Relaxed structures: NaS

In NaS, every S atom was replaced by Se or Te. Each began in the structure of NaS, and the atoms and the lattice relaxed within its symmetry.

NaS (C2/m), relaxed in PBEsol+D3 (GPAW):
{"group": "C2/m", "cell": {"a": 5.721, "b": 5.56, "c": 5.577, "beta": 115.41}, "sites": [["Na", "4i", 0.2143, 0, 0.2682], ["S", "4i", 0.1691, 0.5, 0.1824]]}

NaTe (C2/m), unstable to distortion according to a learned potential, relaxed in PBEsol+D3 (GPAW):
{"group": "C2/m", "cell": {"a": 6.46, "b": 6.215, "c": 6.406, "beta": 119.27}, "sites": [["Na", "4i", 0.2358, 0, 0.2609], ["Te", "4i", 0.2108, 0.5, 0.2178]]}

NaTe (C2/m), unstable to distortion according to a learned potential, relaxed in vdW-DF-cx (SIESTA):
{"group": "C2/m", "cell": {"a": 6.64, "b": 6.381, "c": 6.554, "beta": 117.42}, "sites": [["Na", "4i", 0.2344, 0, 0.26], ["Te", "4i", 0.204, 0.5, 0.2137]]}
